Relaxed structures: MoFeIrGe

In MoFeIrGe, every Ge atom was replaced by Si, Sn or Pb. Each began in the structure of MoFeIrGe, and the atoms and the lattice relaxed within its symmetry.

MoFeIrGe (R3m), spin-polarized, relaxed in r2SCAN:
{"group": "R3m", "cell": {"a": 4.286, "c": 10.45}, "sites": [["Fe", "3a", 0, 0, 0.2492], ["Ge", "3a", 0, 0, 0.7499], ["Ir", "3a", 0, 0, 0.5018], ["Mo", "3a", 0, 0, 0.999]]}

MoFeIrSi (R3m), spin-polarized, relaxed in r2SCAN:
{"group": "R3m", "cell": {"a": 4.219, "c": 10.307}, "sites": [["Fe", "3a", 0, 0, 0.2491], ["Ir", "3a", 0, 0, 0.5013], ["Mo", "3a", 0, 0, 0.9997], ["Si", "3a", 0, 0, 0.7498]]}

MoFeIrSn (R3m), spin-polarized, relaxed in r2SCAN:
{"group": "R3m", "cell": {"a": 4.44, "c": 10.871}, "sites": [["Fe", "3a", 0, 0, 0.2485], ["Ir", "3a", 0, 0, 0.5021], ["Mo", "3a", 0, 0, 0.9991], ["Sn", "3a", 0, 0, 0.7503]]}

MoFeIrPb (R3m), spin-polarized, relaxed in r2SCAN (doubtful):
{"group": "R3m", "cell": {"a": 4.508, "c": 11.065}, "sites": [["Fe", "3a", 0, 0, 0.7519], ["Ir", "3a", 0, 0, 0.4968], ["Mo", "3a", 0, 0, 0.0018], ["Pb", "3a", 0, 0, 0.2495]]}

MoFeIrPb (R3m), held on the lattice of MoFeIrGe, spin-polarized, relaxed in PBEsol:
{"group": "R3m", "cell": {"a": 4.244, "c": 10.403}, "sites": [["Fe", "3a", 0, 0, 0.7507], ["Ir", "3a", 0, 0, 0.4996], ["Mo", "3a", 0, 0, 0.9999], ["Pb", "3a", 0, 0, 0.2498]]}
